Computed properties of Cu2SnGeP4 (I-4)

This crystal was built from Mg2SnGeP4 (I-4) by replacing Mg by Cu.

r2SCAN: meta-GGA DFT (VASP), gave the structure
PET-OMAD-S: machine-learned potential, relaxed for itself

Computing times, on virtual CPUs of a shared Intel Xeon server
Method | k-points | One run
r2SCAN (VASP) | 9×9×9 | not given
r2SCAN (GPAW) | 9×9×9 | 6.1 min on 8 CPUs
HSE06 (VASP) | 5×5×5 | not given
PET-OMAD-S | n/a | under 1 s on 1 CPU
One run is the wall time to compute the 8-atom cell from scratch, at fixed geometry with those k-points, plus any analysis of its bands, orbitals and charges, which differs between methods.

The formation energy's elemental references include orthorhombic P. The density of states is a broadened average over interpolated bands, and can be 20% or more from the value at the Fermi level itself.

The crystal is tetragonal (I-4). Its primitive cell in fractional coordinates:
a, b, c = 6.615, 6.615, 6.615 Å; α, β, γ = 131.7°, 131.7°, 70.7°
Cu 0 0 0
Cu 0.25 0.75 0.5
P 0.354 0.8983 0.9879
P 0.1017 0.0896 0.4557
P 0.9104 0.3661 0.0121
P 0.6339 0.646 0.5443
Ge 0.75 0.25 0.5
Sn 0.5 0.5 0

At 0 K, PET-OMAD-S finds no imaginary vibration in a supercell of 64 atoms.

Method | Formation energy (eV/atom) | Volume per atom (Å³) | Bulk modulus (GPa) | Density of states at E_F (states/eV per atom)
r2SCAN | −0.060 | 19.76 | n/a | 0.48
PET-OMAD-S | −0.029 | 19.49 | 84 | n/a

It has no band gap in r2SCAN, and the states at the Fermi level are mainly P p and Cu d.